Triclinic Pd3Nb2O8 from first principles

Pd3Nb2O8 was derived from Cu3Nb2O8 (P-1) by replacing Cu by Pd.

r2SCAN: meta-GGA DFT (our DFT code), gave the structure
HSE06: hybrid DFT (our DFT code), relaxed for itself
PBEsol: plane-wave DFT (our DFT code), relaxed for itself
SevenNet-l3i5: machine-learned potential, relaxed for itself

Computing times, on virtual CPUs of a shared AMD EPYC server
Method | k-points | One run
r2SCAN (our DFT code) | 7×7×6 | 1.9 min on 2 CPUs
PBEsol (our DFT code) | 7×7×6 | 2.1 min on 1 CPU
r2SCAN (our DFT code, second run) | 7×7×6 | 72 s on 2 CPUs
HSE12s (our DFT code) | 7×7×6 | 86 s on 8 CPUs
HSE06 (our DFT code) | 7×7×6 | 78 s on 8 CPUs
SevenNet-l3i5 | n/a | under 1 s on 1 CPU
One run is the wall time to compute the 13-atom cell from scratch, at fixed geometry with those k-points, plus any analysis of its bands, orbitals and charges, which differs between methods.

The cell's proportions changed by 26% as it relaxed.

Property | r2SCAN | HSE06 | PBEsol | SevenNet-l3i5
Band gap (eV) | 0.63 | 2.14 | 0.53 | n/a
Formation energy (eV/atom) | −1.668 | −1.621 | −1.522 | n/a
Volume per atom (Å³) | 13.37 | 13.75 | 13.30 | 13.73
Bulk modulus (GPa) | n/a | n/a | 66 | 62
Harmonic-mean electron mass (m_e) | n/a | n/a | 1.362 | n/a
Shear modulus (GPa) | n/a | n/a | 29 | 27

In r2SCAN the gap is indirect; the valence edge is mainly Pd d; the conduction edge is mainly Pd d and Nb d. The hybrid HSE12s in our DFT code disagrees on the harmonic-mean electron mass, giving 1.901 m_e. BEEF-vdW in the program VASP disagrees on the harmonic-mean electron mass, giving 1.871 m_e. PBEsol+DMFT in the program w2dynamics has no result, as its Monte Carlo chains stayed in different states.

At 0 K, r2SCAN finds no imaginary vibration at the zone centre.

Triclinic, P-1 (No. 2), with a = 5.123 Å, b = 5.556 Å, c = 6.597 Å, α = 81.5°, β = 82.0°, γ = 70.1°
O 2i (0.155, 0.314, 0.402), 2i (0.191, 0.241, 0.844), 2i (0.713, 0.266, 0.165), 2i (0.380, 0.712, 0.402)
Pd 1a (0, 0, 0), 2i (0.474, 0.032, 0.271)
Nb 2i (0.220, 0.534, 0.652)

Nb has 6 O at 1.88 to 2.31 Å; Pd has 4 O at 2.00 to 2.06 Å.